Ba3AsPO8 (R3m)

This crystal was modelled from Sr3P2O8 (R-3m) by replacing 50% of the P by As in an ordered pattern, then replacing Sr by Ba.

Method
We optimised the atoms and lattice with plane-wave r2SCAN in VASP, keeping the symmetry. We then ran the hybrid HSE06@PBE (GPAW) on the result. For comparison we relaxed it with PBE (VASP).

Computing times, on virtual CPUs of a shared server
Method | k-points | One run
r2SCAN (VASP) | 6×6×6 | not given
PBE (VASP) | 6×6×6 | not given
TASK (GPAW) | 6×6×6 | 11 min on 6 CPUs
HSE06@PBE (GPAW) | 3×3×3 | 5.8 min on 4 CPUs
One run is the wall time to compute the 13-atom cell from scratch, at fixed geometry with those k-points, plus any analysis of its bands, orbitals and charges, which differs between methods.

The formation energy's elemental references include orthorhombic P.

Structure
The crystal is trigonal (R3m). Its primitive cell in POSCAR format:
Ba3AsPO8
1.0
5.7008 0 0
-2.8504 -4.937 0
0 3.2914 -7.0566
O As P Ba
8 1 1 3
Direct
0.6721 0.3441 0.0162
0.3343 0.6686 0.0029
0.7278 0.9684 0.6962
0.7278 0.4557 0.6962
0.2405 0.9684 0.6962
0.2844 0.0121 0.2965
0.2844 0.5688 0.2965
0.7277 0.0121 0.2965
0.5924 0.1847 0.7771
0.4071 0.8141 0.2212
0.002 0.0041 0.0061
0.7923 0.5847 0.377
0.2071 0.4142 0.6213

As has 4 O at 1.69 to 1.70 Å; P has 4 O at 1.54 to 1.55 Å.

Stability
At 0 K, the machine-learned potential SevenNet-0 finds no imaginary vibration in a supercell of 52 atoms.

Properties
Property | r2SCAN | HSE06@PBE | PBE
Band gap (eV) | 5.20 | 6.40 | 4.12
Formation energy (eV/atom) | −2.875 | n/a | −2.598
Volume per atom (Å³) | 15.28 | n/a | 15.77
Harmonic-mean electron mass (m_e) | 0.533 | n/a | 0.514
Harmonic-mean hole mass (m_e) | 2.72 | n/a | 2.77

In r2SCAN the gap is indirect; the valence edge is mainly O p; the conduction edge is mainly O p, As s and O s.